Relaxed structures: SrMnTeO6

One point defect at a time was put into SrMnTeO6: O vacancy; Mn interstitial; H interstitial. The perfect cell has 27 atoms. Its lattice was held, and the atoms relaxed.

SrMnTeO6 (P312), spin-polarized, relaxed in r2SCAN:
{"group": "P312", "cell": {"a": 5.078, "c": 5.42}, "sites": [["Mn", "1d", "1/3", "2/3", 0.5], ["O", "6l", 0.0038, 0.381, 0.6976], ["Sr", "1a", 0, 0, 0], ["Te", "1f", "2/3", "1/3", 0.5]]}

A neutral O vacancy in SrMnTeO6 (P312), 27-atom cell, spin-polarized, relaxed in r2SCAN:
26
Lattice="-2.5391 -4.3979 5.4201 5.0782 0 5.4201 -2.5391 4.3979 5.4201" pbc="T T T"
O -0.968 -1.619 3.784
O 1.868 -0.038 3.765
Sr 0.134 -0.013 5.511
O -1.596 -2.737 7.039
O -1.886 0.032 7.009
O -1.533 2.713 7.014
O 0.936 -1.664 7.087
O 3.119 -0.045 7.065
O 1.058 1.685 7.137
Mn -2.524 -1.41 7.986
Te -2.557 1.502 8.112
Mn 0.034 2.907 8.143
Te -0.019 -2.956 8.153
Mn 2.511 -1.441 8.15
Te 2.671 1.503 8.237
O -3.187 -0.042 9.121
O 1.554 -2.733 9.22
O -1.084 -1.73 9.216
O 1.885 -0.069 9.219
O -0.969 1.66 9.193
O 1.519 2.784 9.261
Sr -0.029 -0.012 10.826
Sr 2.49 -4.355 10.854
O 1.037 -1.651 12.352
O -1.92 -0.023 12.498
O 0.932 1.674 12.481

A neutral O vacancy in SrMnTeO6 (P312), 27-atom cell, spin-polarized, relaxed in PBEsol:
26
Lattice="-2.5388 -4.3974 5.3856 5.0776 0 5.3856 -2.5388 4.3974 5.3856" pbc="T T T"
O 1.858 -0.05 3.748
O -0.979 -1.601 3.778
Sr 5.023 0.036 5.401
Sr 0.15 -0.015 5.489
O -1.887 0.026 6.948
O -1.608 -2.732 6.979
O 0.947 -1.663 7.028
O 3.117 -0.058 7.012
O -1.522 2.717 6.958
O 1.054 1.692 7.084
Mn -2.507 -1.396 7.914
Te -0.016 -2.96 8.101
Mn 2.507 -1.438 8.101
Te -2.56 1.512 8.068
Mn 0.035 2.905 8.093
Te 2.676 1.505 8.196
O -3.182 -0.06 9.068
O -0.957 1.664 9.149
O 1.565 -2.734 9.172
O -1.098 -1.72 9.159
O 1.871 -0.087 9.167
O 1.5 2.796 9.216
Sr -0.027 -0.016 10.762
O 1.057 -1.642 12.261
O -1.92 -0.039 12.406
O 0.919 1.678 12.396

A neutral O vacancy in SrMnTeO6 (P312), 27-atom cell, spin-polarized, relaxed in r2SCAN+rVV10:
26
Lattice="-2.5337 -4.3885 5.3786 5.0674 0 5.3786 -2.5337 4.3885 5.3786" pbc="T T T"
O 1.867 -0.042 3.741
O -0.965 -1.613 3.762
Sr 0.122 0.008 5.459
O -1.526 2.702 6.947
O -1.596 -2.732 6.981
O 0.93 -1.652 7.027
O -1.885 0.026 6.952
O 3.117 -0.044 7.005
O 1.059 1.68 7.076
Mn -2.523 -1.412 7.931
Te -2.552 1.497 8.05
Te -0.019 -2.949 8.09
Mn 2.506 -1.437 8.087
Mn 0.036 2.899 8.078
Te 2.671 1.5 8.178
O -3.184 -0.043 9.062
O -0.965 1.655 9.128
O 1.552 -2.725 9.156
O -1.087 -1.733 9.161
O 1.887 -0.066 9.159
O 1.518 2.776 9.198
Sr -0.031 -0.012 10.742
Sr 2.489 -4.347 10.771
O 1.034 -1.648 12.25
O -1.915 -0.023 12.393
O 0.927 1.671 12.378

A neutral Mn interstitial in SrMnTeO6 (P312), 27-atom cell, spin-polarized, relaxed in r2SCAN:
{"group": "R32", "cell": {"a": 8.796, "c": 16.26}, "sites": [["Mn", "3a", 0, 0, 0], ["Mn", "9e", 0, 0.6715, 0.5], ["O", "18f", 0.0757, 0.8693, 0.7666], ["O", "18f", 0.0787, 0.8738, 0.4339], ["O", "18f", 0.0897, 0.8937, 0.0919], ["Sr", "9d", 0, 0.3615, 0], ["Te", "3b", 0, 0, 0.5], ["Te", "6c", 0, 0, 0.1695]]}

A neutral Mn interstitial in SrMnTeO6 (P312), 27-atom cell, spin-polarized, relaxed in PBEsol:
{"group": "R32", "cell": {"a": 8.795, "c": 16.157}, "sites": [["Mn", "3b", 0, 0, 0.5], ["Mn", "9d", 0, 0.6707, 0], ["O", "18f", 0.0771, 0.8677, 0.2659], ["O", "18f", 0.0784, 0.8705, 0.9332], ["O", "18f", 0.0834, 0.8882, 0.5893], ["Sr", "9e", 0, 0.3595, 0.5], ["Te", "3a", 0, 0, 0], ["Te", "6c", 0, 0, 0.3299]]}

A neutral Mn interstitial in SrMnTeO6 (P312), 27-atom cell, spin-polarized, relaxed in r2SCAN+rVV10:
{"group": "R32", "cell": {"a": 8.777, "c": 16.136}, "sites": [["Mn", "3b", 0, 0, 0.5], ["Mn", "9d", 0, 0.6715, 0], ["O", "18f", 0.0756, 0.8687, 0.2654], ["O", "18f", 0.078, 0.8733, 0.9332], ["O", "18f", 0.0904, 0.894, 0.5923], ["Sr", "9e", 0, 0.3609, 0.5], ["Te", "3a", 0, 0, 0], ["Te", "6c", 0, 0, 0.3295]]}

A neutral H interstitial in SrMnTeO6 (P312), 27-atom cell, spin-polarized, relaxed in r2SCAN:
28
Lattice="-2.5391 -4.3979 5.4201 5.0782 0 5.4201 -2.5391 4.3979 5.4201" pbc="T T T"
O -0.97 -1.7 3.816
O 1.919 -0.02 3.793
O -0.905 1.675 3.804
Sr -2.52 4.363 5.447
Sr -0.068 -0.128 5.453
O 0.948 1.659 7.022
O -1.528 -2.721 7.111
O 0.975 -1.672 7.108
O 3.16 -0.082 7.065
O -1.898 -0.007 7.079
O -1.568 2.735 7.092
Te 0.069 -3.028 8.107
Mn -2.582 -1.482 8.133
Te 2.559 1.433 8.134
Mn 0.023 2.874 8.131
Mn 2.563 -1.478 8.162
Te -2.521 1.444 8.15
O 1.61 -2.794 9.209
O 1.96 -0.067 9.231
O -3.176 -0.036 9.201
O -0.93 1.649 9.224
O 1.536 2.693 9.222
O -0.925 -1.654 9.34
H -1.233 -2.125 10.133
Sr 0.153 0.134 10.888
O 1.034 -1.688 12.457
O -1.872 -0.079 12.453
O 0.977 1.672 12.507

A neutral H interstitial in SrMnTeO6 (P312), 27-atom cell, spin-polarized, relaxed in PBEsol:
28
Lattice="-2.5388 -4.3974 5.3856 5.0776 0 5.3856 -2.5388 4.3974 5.3856" pbc="T T T"
O -0.982 -1.698 3.809
O 1.908 -0.036 3.773
O -0.879 1.689 3.789
Sr -0.062 -0.133 5.417
Sr -2.522 4.359 5.41
O 0.938 1.687 6.936
O 3.158 -0.11 7.004
O -1.879 -0.03 7.041
O -1.565 2.736 7.026
O -1.54 -2.709 7.055
O 0.983 -1.662 7.058
Te 0.068 -3.029 8.061
Mn -2.576 -1.48 8.084
Mn 2.561 -1.478 8.113
Te -2.52 1.446 8.1
Te 2.559 1.432 8.074
Mn 0.025 2.876 8.065
O 1.618 -2.793 9.167
O -3.173 -0.053 9.158
O 1.966 -0.087 9.189
O -0.913 1.657 9.17
O 1.515 2.704 9.165
O -0.942 -1.647 9.3
H -1.261 -2.122 10.105
Sr 0.148 0.139 10.813
O 1.068 -1.668 12.366
O -1.877 -0.084 12.352
O 0.966 1.662 12.422

A neutral H interstitial in SrMnTeO6 (P312), 27-atom cell, spin-polarized, relaxed in r2SCAN+rVV10:
28
Lattice="-2.5337 -4.3885 5.3786 5.0674 0 5.3786 -2.5337 4.3885 5.3786" pbc="T T T"
O -0.97 -1.697 3.795
O 1.915 -0.023 3.771
O -0.904 1.669 3.783
Sr -0.064 -0.124 5.408
Sr -2.515 4.355 5.405
O -1.527 -2.715 7.048
O 0.973 -1.666 7.046
O 3.153 -0.083 7.001
O -1.893 -0.009 7.018
O 0.948 1.658 6.953
O -1.564 2.73 7.029
Te 0.067 -3.021 8.045
Mn -2.575 -1.48 8.072
Mn 2.557 -1.475 8.099
Te -2.515 1.44 8.088
Te 2.554 1.431 8.069
Mn 0.023 2.869 8.066
O 1.607 -2.786 9.147
O -3.169 -0.038 9.14
O 1.954 -0.066 9.166
O -0.926 1.646 9.16
O 1.534 2.689 9.156
O -0.926 -1.654 9.279
H -1.229 -2.119 10.082
Sr 0.15 0.129 10.803
O -1.869 -0.079 12.347
O 1.033 -1.685 12.351
O 0.974 1.67 12.403
